Relaxed structures: Ni3Fe

Films of Ni3Fe with (100) faces were cut to different thicknesses. Each has the bulk's composition, and bare surfaces. The in-plane lattice was held at the bulk's, and all atoms relaxed.

The (100) surface of Ni3Fe (I4/mmm), 3.5 Å film, spin-polarized, relaxed in PBE:
8
Lattice="7.0849 0 0 0 3.5425 0 0 0 14.7713" pbc="T T F"
Ni 1.749 0 6.561
Ni 5.336 0 6.561
Ni 0 1.771 6.592
Fe 3.542 1.771 6.552
Fe 0 0 8.219
Ni 3.542 0 8.179
Ni 1.794 1.771 8.21
Ni 5.291 1.771 8.21

The (100) surface of Ni3Fe (I4/mmm), 5.3 Å film, spin-polarized, relaxed in PBE:
12
Lattice="7.0849 0 0 0 3.5425 0 0 0 16.5426" pbc="T T F"
Fe 3.542 1.771 6.512
Ni 1.773 0 6.565
Ni 5.312 0 6.565
Ni 0 1.771 6.552
Fe 0 0 8.271
Ni 3.542 0 8.271
Ni 1.802 1.771 8.271
Ni 5.283 1.771 8.271
Ni 1.773 0 9.977
Ni 5.312 0 9.977
Ni 0 1.771 9.991
Fe 3.542 1.771 10.031

The (100) surface of Ni3Fe (I4/mmm), 7.1 Å film, spin-polarized, relaxed in PBE:
16
Lattice="7.0849 0 0 0 3.5425 0 0 0 18.3139" pbc="T T F"
Ni 0 1.771 6.549
Fe 3.542 1.771 6.545
Ni 1.772 0 6.564
Ni 5.313 0 6.564
Fe 0 0 8.243
Ni 3.542 0 8.242
Ni 1.784 1.771 8.268
Ni 5.301 1.771 8.268
Ni 1.759 0 10.046
Ni 5.326 0 10.046
Ni 0 1.771 10.072
Fe 3.542 1.771 10.071
Ni 1.771 1.771 11.75
Ni 5.314 1.771 11.75
Fe 0 0 11.769
Ni 3.542 0 11.765
